Relaxed structures: Nb2CN

The C and N atoms of Nb2CN were arranged in different patterns on the sites that they share. All patterns used one cell of 16 atoms with 8 of these sites, and the atoms and the lattice relaxed.

Nb2CN (Imma), relaxed in r2SCAN (VASP):
{"group": "Imma", "cell": {"a": 6.305, "b": 8.912, "c": 6.289}, "sites": [["C", "4b", 0, 0, 0.5], ["C", "4c", 0.25, 0.25, 0.25], ["N", "4a", 0, 0, 0], ["N", "4d", 0.25, 0.25, 0.75], ["Nb", "4e", 0, 0.25, 0.0169], ["Nb", "4e", 0, 0.25, 0.4902], ["Nb", "8g", 0.25, 0.0094, 0.25]]}

Nb2CN (Fd-3m), relaxed in r2SCAN (VASP):
{"group": "Fd-3m", "origin": 2, "cell": {"a": 8.912}, "sites": [["C", "16c", 0, 0, 0], ["N", "16d", 0, 0, 0.5], ["Nb", "32e", 0.0059, 0.0059, 0.2441]]}
